Relaxed structures: Cu3Al

In Cu3Al, one Al atom in 8 was replaced by Sc, Zr or Hf. All runs used one cell of 32 atoms, in which the atoms and the lattice relaxed.

Sc substituting for Al in Cu3Al (Fm-3m), 1 in 8, relaxed in r2SCAN (VASP):
{"group": "Fm-3m", "cell": {"a": 11.641}, "sites": [["Al", "4a", 0, 0, 0], ["Al", "24d", 0, 0.25, 0.25], ["Cu", "8c", 0.25, 0.25, 0.25], ["Cu", "24e", 0, 0, 0.2509], ["Cu", "32f", 0.1248, 0.1248, 0.1248], ["Cu", "32f", 0.1302, 0.1302, 0.3698], ["Sc", "4b", 0, 0, 0.5]]}

Sc substituting for Al in Cu3Al (Fm-3m), 1 in 8, relaxed in PBEsol (VASP):
{"group": "Fm-3m", "cell": {"a": 11.612}, "sites": [["Al", "4a", 0, 0, 0], ["Al", "24d", 0, 0.25, 0.25], ["Cu", "8c", 0.25, 0.25, 0.25], ["Cu", "24e", 0, 0, 0.2513], ["Cu", "32f", 0.1247, 0.1247, 0.1247], ["Cu", "32f", 0.1299, 0.1299, 0.3701], ["Sc", "4b", 0, 0, 0.5]]}

Zr substituting for Al in Cu3Al (Fm-3m), 1 in 8, relaxed in r2SCAN (VASP):
{"group": "Fm-3m", "cell": {"a": 11.661}, "sites": [["Al", "4a", 0, 0, 0], ["Al", "24d", 0, 0.25, 0.25], ["Cu", "8c", 0.25, 0.25, 0.25], ["Cu", "24e", 0, 0, 0.251], ["Cu", "32f", 0.1248, 0.1248, 0.1248], ["Cu", "32f", 0.1309, 0.1309, 0.3691], ["Zr", "4b", 0, 0, 0.5]]}

Zr substituting for Al in Cu3Al (Fm-3m), 1 in 8, relaxed in PBEsol (VASP):
{"group": "Fm-3m", "cell": {"a": 11.633}, "sites": [["Al", "4a", 0, 0, 0], ["Al", "24d", 0, 0.25, 0.25], ["Cu", "8c", 0.25, 0.25, 0.25], ["Cu", "24e", 0, 0, 0.2515], ["Cu", "32f", 0.1247, 0.1247, 0.1247], ["Cu", "32f", 0.1307, 0.1307, 0.3693], ["Zr", "4b", 0, 0, 0.5]]}

Hf substituting for Al in Cu3Al (Fm-3m), 1 in 8, relaxed in r2SCAN (VASP):
{"group": "Fm-3m", "cell": {"a": 11.646}, "sites": [["Al", "4a", 0, 0, 0], ["Al", "24d", 0, 0.25, 0.25], ["Cu", "8c", 0.25, 0.25, 0.25], ["Cu", "24e", 0, 0, 0.2518], ["Cu", "32f", 0.1247, 0.1247, 0.1247], ["Cu", "32f", 0.1302, 0.1302, 0.3698], ["Hf", "4b", 0, 0, 0.5]]}

Hf substituting for Al in Cu3Al (Fm-3m), 1 in 8, relaxed in PBEsol (VASP):
{"group": "Fm-3m", "cell": {"a": 11.62}, "sites": [["Al", "4a", 0, 0, 0], ["Al", "24d", 0, 0.25, 0.25], ["Cu", "8c", 0.25, 0.25, 0.25], ["Cu", "24e", 0, 0, 0.2521], ["Cu", "32f", 0.1247, 0.1247, 0.1247], ["Cu", "32f", 0.1301, 0.1301, 0.3699], ["Hf", "4b", 0, 0, 0.5]]}
